Crystal record: Mn3FeCo4 (Pmm2)

This crystal was derived from Mn3Fe5 (Pmm2) by replacing 80% of the Fe by Co in an ordered pattern.

Method
The geometry is from PBEsol (our DFT code, 420 eV cutoff) under symmetry constraints. Values from the machine-learned potential MACE-MPA-0 follow a separate relaxation.

Computing times, on virtual CPUs of a shared AMD EPYC server
Method | k-points | One run
PBEsol (our DFT code) | 15×9×4 | 95 s on 2 CPUs
MACE-MPA-0 | n/a | under 1 s on 1 CPU
One run is the wall time to compute the 8-atom cell from scratch, at fixed geometry with those k-points, plus any analysis of its bands, orbitals and charges, which differs between methods.

The formation energy's elemental references include antiferromagnetic fcc Mn. Bulk Mn3FeCo4 was computed with parallel spins. At its relaxed geometry under PBEsol, the lower of two antiparallel starts ends within 15 meV per magnetic atom, so the true order is left open.

Structure
data_Mn3FeCo4
_symmetry_space_group_name_H-M 'Pmm2'
_symmetry_Int_Tables_number 25
_cell_length_a 2.432
_cell_length_b 3.882
_cell_length_c 8.515
_cell_angle_alpha 90
_cell_angle_beta 90
_cell_angle_gamma 90
loop_
_atom_site_label
_atom_site_fract_x
_atom_site_fract_y
_atom_site_fract_z
Mn1 0 0 0.9987
Mn2 0 0.5 0.1626
Mn3 0.5 0 0.2535
Co1 0 0 0.4981
Fe1 0 0.5 0.6641
Co2 0.5 0 0.751
Co3 0.5 0.5 0.415
Co4 0.5 0.5 0.9172

Properties
Method | Formation energy (eV/atom) | Spin moment per atom (μB) | Volume per atom (Å³) | Bulk modulus (GPa)
PBEsol | −0.016 | 0.20 | 10.05 | 256
MACE-MPA-0 | 0.025 | n/a | 10.73 | 170

It has no band gap in PBEsol, and the states at the Fermi level are mainly Co d and Mn d. With 19×12×6 k-points in place of 15×9×4, PBEsol gives a spin moment per atom of 0.23 μB. The force field MEAM disagrees on the volume per atom, giving 11.55 Å³. PBEsol in the program GPAW has no result, as it didn't converge within the allowed steps. r2SCAN in our DFT code has no result, as it relaxes the crystal to another structure.

Stability
At 0 K, PBEsol finds no imaginary vibration at the zone centre. Its PBEsol energy of mixing from Mn3Fe5 and Mn3Co5 in the Pmm2 structure is +6 meV/atom.